Mg2Zn3STe4 (R3m)

The starting structure is that of ZnTe (F-43m), with 1/5 of the Te replaced by S and 2/5 of the Zn replaced by Mg in one ordered arrangement.

How was it computed?
VASP relaxed the cell in r2SCAN, with PBE PAW potentials (Mg, S, Zn, Te), a 450 eV cutoff, Gaussian smearing of 0.02 eV. That geometry also served for the hybrid HSE06 (VASP). A copy was also relaxed with PBEsol (VASP).

Computing times, on virtual CPUs of a shared Intel Xeon server
Method | k-points | One run
r2SCAN (VASP) | 7×7×7 | 5.9 min on 4 CPUs
PBEsol (VASP) | 7×7×7 | 4.5 min on 1 CPU
MS0 (VASP) | 7×7×7 | 3.6 min on 6 CPUs
HSEsol (VASP) | 4×4×4 | 5.8 min on 16 CPUs
HSE06 (VASP) | 4×4×4 | 5.2 min on 16 CPUs
One run is the wall time to compute the 10-atom cell from scratch, at fixed geometry with those k-points, plus any analysis of its bands, orbitals and charges, which differs between methods.

Spin-orbit coupling is left out of the properties listed below, though the crystal holds Te. The formation energy's elemental references include the S8 molecule.

Where are the atoms?
The crystal is trigonal (R3m). Its primitive cell in extended XYZ format, in Å:
10
Lattice="2.153 3.7292 0 -2.153 3.7292 0 0 -2.4861 17.6001" pbc="T T T"
Mg 0 0 15.638
Mg 0 4.972 12.558
S 0 4.972 15.003
Zn 0 2.486 8.804
Zn 0 0 5.27
Zn 0 4.972 1.737
Te 0 2.486 11.452
Te 0 0 7.919
Te 0 4.972 4.382
Te 0 2.486 0.836

Zn has 4 Te at 2.64 to 2.65 Å.

What does the calculation predict?
Band gap (eV): r2SCAN gives 1.76, HSE06 gives 2.12, PBEsol gives 1.16
Formation energy (eV/atom): r2SCAN gives −0.850, PBEsol gives −0.658
Volume per atom (Å³): r2SCAN gives 28.26, PBEsol gives 27.81
Bulk modulus (GPa): PBEsol gives 48
Harmonic-mean electron mass (m_e): r2SCAN gives 0.156, PBEsol gives 0.120
Harmonic-mean hole mass (m_e): r2SCAN gives 0.32, PBEsol gives 0.26

In r2SCAN the gap is direct; the valence edge is mainly Te p.

What is known of its stability?
At 0 K, PBEsol finds no imaginary vibration at the zone centre.